Relaxed structures from a DFT study of InP (F-43m) with Sn on 3.7% of the In sites (7.3×10²⁰ cm⁻³); periodic array of neutral dopants, at the undoped r2SCAN+rVV10 lattice

They can include metastable forms, forms that only their symmetry keeps from distorting, and reference structures, such as a clean host or a free molecule. Many lattices were held, and may come from another functional.

A doped cell (In26SnP27), relaxed in r2SCAN on the undoped crystal's lattice:
{"group": "F-43m", "cell": {"a": 17.657}, "sites": [["In", "16e", "1/6", "1/6", "2/3"], ["In", "16e", 0.1667, 0.1667, 0.3333], ["In", "24f", 0, 0, 0.3336], ["In", "48h", 0.0005, 0.1673, 0.1673], ["P", "4c", 0.25, 0.25, 0.25], ["P", "16e", 0.0834, 0.0834, 0.5834], ["P", "16e", 0.0842, 0.0842, 0.9158], ["P", "24g", 0.0835, 0.25, 0.75], ["P", "48h", 0.0833, 0.0833, 0.2502], ["Sn", "4a", 0, 0, 0]]}
